Relaxed structures: LaVO4

In LaVO4, one V atom in 6 was replaced by Ti, Nb or W. All runs used one cell of 36 atoms, in which the atoms and the lattice relaxed.

LaVO4 (I41/amd), relaxed in vdW-DF3-opt2 (Quantum ESPRESSO):
{"group": "I4_1/amd", "origin": 2, "cell": {"a": 7.458, "c": 6.546}, "sites": [["La", "4a", 0, 0.25, 0.875], ["O", "16h", 0, 0.0719, 0.2079], ["V", "4b", 0, 0.25, 0.375]]}

Ti substituting for V in LaVO4 (I41/amd), 1 in 6, spin-polarized, relaxed in r2SCAN (our DFT code):
{"group": "I-4m2", "cell": {"a": 7.467, "c": 19.778}, "sites": [["La", "2b", 0, 0, 0.5], ["La", "2d", 0, 0.5, 0.75], ["La", "4e", 0, 0, 0.1672], ["La", "4f", 0, 0.5, 0.0838], ["O", "8i", 0, 0.1764, 0.3888], ["O", "8i", 0, 0.1775, 0.7213], ["O", "8i", 0, 0.1818, 0.0607], ["O", "8i", 0, 0.3229, 0.5284], ["O", "8i", 0, 0.3229, 0.1953], ["O", "8i", 0, 0.3236, 0.8613], ["Ti", "2a", 0, 0, 0], ["V", "2c", 0, 0.5, 0.25], ["V", "4e", 0, 0, 0.3337], ["V", "4f", 0, 0.5, 0.5834]]}

Ti substituting for V in LaVO4 (I41/amd), 1 in 6, spin-polarized, relaxed in PBEsol (our DFT code):
{"group": "I-4m2", "cell": {"a": 7.428, "c": 19.612}, "sites": [["La", "2b", 0, 0, 0.5], ["La", "2c", 0, 0.5, 0.25], ["La", "4e", 0, 0, 0.1663], ["La", "4f", 0, 0.5, 0.583], ["O", "8i", 0, 0.1769, 0.6106], ["O", "8i", 0, 0.1777, 0.9447], ["O", "8i", 0, 0.1777, 0.2779], ["O", "8i", 0, 0.3179, 0.8113], ["O", "8i", 0, 0.3219, 0.4718], ["O", "8i", 0, 0.323, 0.1395], ["Ti", "2d", 0, 0.5, 0.75], ["V", "2a", 0, 0, 0], ["V", "4e", 0, 0, 0.3334], ["V", "4f", 0, 0.5, 0.0837]]}

Ti substituting for V in LaVO4 (I41/amd), 1 in 6, spin-polarized, relaxed in HSE06 (our DFT code):
{"group": "I-4m2", "cell": {"a": 7.468, "c": 19.68}, "sites": [["La", "2b", 0, 0, 0.5], ["La", "2c", 0, 0.5, 0.25], ["La", "4e", 0, 0, 0.1661], ["La", "4f", 0, 0.5, 0.5819], ["O", "8i", 0, 0.1754, 0.6114], ["O", "8i", 0, 0.1756, 0.2784], ["O", "8i", 0, 0.1758, 0.9454], ["O", "8i", 0, 0.3196, 0.8109], ["O", "8i", 0, 0.3238, 0.4708], ["O", "8i", 0, 0.3248, 0.139], ["Ti", "2d", 0, 0.5, 0.75], ["V", "2a", 0, 0, 0], ["V", "4e", 0, 0, 0.3335], ["V", "4f", 0, 0.5, 0.084]]}

Nb substituting for V in LaVO4 (I41/amd), 1 in 6, relaxed in r2SCAN (our DFT code):
{"group": "I-4m2", "cell": {"a": 7.49, "c": 19.801}, "sites": [["La", "2b", 0, 0, 0.5], ["La", "2c", 0, 0.5, 0.25], ["La", "4e", 0, 0, 0.1651], ["La", "4f", 0, 0.5, 0.58], ["Nb", "2d", 0, 0.5, 0.75], ["O", "8i", 0, 0.1765, 0.2784], ["O", "8i", 0, 0.1768, 0.6114], ["O", "8i", 0, 0.1771, 0.9456], ["O", "8i", 0, 0.3151, 0.8113], ["O", "8i", 0, 0.323, 0.4708], ["O", "8i", 0, 0.3241, 0.1392], ["V", "2a", 0, 0, 0], ["V", "4e", 0, 0, 0.3335], ["V", "4f", 0, 0.5, 0.0843]]}

Nb substituting for V in LaVO4 (I41/amd), 1 in 6, relaxed in PBEsol (our DFT code):
{"group": "I-4m2", "cell": {"a": 7.454, "c": 19.63}, "sites": [["La", "2b", 0, 0, 0.5], ["La", "2c", 0, 0.5, 0.25], ["La", "4e", 0, 0, 0.1652], ["La", "4f", 0, 0.5, 0.58], ["Nb", "2d", 0, 0.5, 0.75], ["O", "8i", 0, 0.177, 0.2778], ["O", "8i", 0, 0.1774, 0.6108], ["O", "8i", 0, 0.1777, 0.945], ["O", "8i", 0, 0.3148, 0.8118], ["O", "8i", 0, 0.3225, 0.4713], ["O", "8i", 0, 0.3235, 0.1399], ["V", "2a", 0, 0, 0], ["V", "4e", 0, 0, 0.3335], ["V", "4f", 0, 0.5, 0.0844]]}

Nb substituting for V in LaVO4 (I41/amd), 1 in 6, relaxed in HSE06 (our DFT code):
{"group": "I-4m2", "cell": {"a": 7.488, "c": 19.707}, "sites": [["La", "2b", 0, 0, 0.5], ["La", "2c", 0, 0.5, 0.25], ["La", "4e", 0, 0, 0.1651], ["La", "4f", 0, 0.5, 0.58], ["Nb", "2d", 0, 0.5, 0.75], ["O", "8i", 0, 0.1753, 0.2785], ["O", "8i", 0, 0.1756, 0.6115], ["O", "8i", 0, 0.1759, 0.9457], ["O", "8i", 0, 0.316, 0.8112], ["O", "8i", 0, 0.3243, 0.4707], ["O", "8i", 0, 0.3253, 0.1391], ["V", "2a", 0, 0, 0], ["V", "4e", 0, 0, 0.3335], ["V", "4f", 0, 0.5, 0.0843]]}

W substituting for V in LaVO4 (I41/amd), 1 in 6, relaxed in r2SCAN (our DFT code):
{"group": "I-4m2", "cell": {"a": 7.487, "c": 19.795}, "sites": [["La", "2b", 0, 0, 0.5], ["La", "2d", 0, 0.5, 0.75], ["La", "4e", 0, 0, 0.1734], ["La", "4f", 0, 0.5, 0.0853], ["O", "8i", 0, 0.1766, 0.721], ["O", "8i", 0, 0.1772, 0.3901], ["O", "8i", 0, 0.1823, 0.0574], ["O", "8i", 0, 0.3209, 0.8621], ["O", "8i", 0, 0.3233, 0.1943], ["O", "8i", 0, 0.3244, 0.5269], ["V", "2c", 0, 0.5, 0.25], ["V", "4e", 0, 0, 0.3351], ["V", "4f", 0, 0.5, 0.5831], ["W", "2a", 0, 0, 0]]}

W substituting for V in LaVO4 (I41/amd), 1 in 6, relaxed in PBEsol (our DFT code):
{"group": "I-4m2", "cell": {"a": 7.451, "c": 19.622}, "sites": [["La", "2b", 0, 0, 0.5], ["La", "2d", 0, 0.5, 0.75], ["La", "4e", 0, 0, 0.1733], ["La", "4f", 0, 0.5, 0.0851], ["O", "8i", 0, 0.1772, 0.7215], ["O", "8i", 0, 0.1777, 0.3906], ["O", "8i", 0, 0.1831, 0.0583], ["O", "8i", 0, 0.3204, 0.8614], ["O", "8i", 0, 0.3227, 0.1938], ["O", "8i", 0, 0.3238, 0.5264], ["V", "2c", 0, 0.5, 0.25], ["V", "4e", 0, 0, 0.3351], ["V", "4f", 0, 0.5, 0.5831], ["W", "2a", 0, 0, 0]]}

W substituting for V in LaVO4 (I41/amd), 1 in 6, relaxed in vdW-DF3-opt2 (Quantum ESPRESSO):
{"group": "I-4m2", "cell": {"a": 7.479, "c": 19.797}, "sites": [["La", "2b", 0, 0, 0.5], ["La", "2c", 0, 0.5, 0.25], ["La", "4e", 0, 0, 0.1647], ["La", "4f", 0, 0.5, 0.5768], ["O", "8i", 0, 0.1767, 0.2766], ["O", "8i", 0, 0.1778, 0.9441], ["O", "8i", 0, 0.1802, 0.6118], ["O", "8i", 0, 0.3164, 0.8084], ["O", "8i", 0, 0.3218, 0.1403], ["O", "8i", 0, 0.3221, 0.4712], ["V", "2a", 0, 0, 0], ["V", "4e", 0, 0, 0.333], ["V", "4f", 0, 0.5, 0.0851], ["W", "2d", 0, 0.5, 0.75]]}
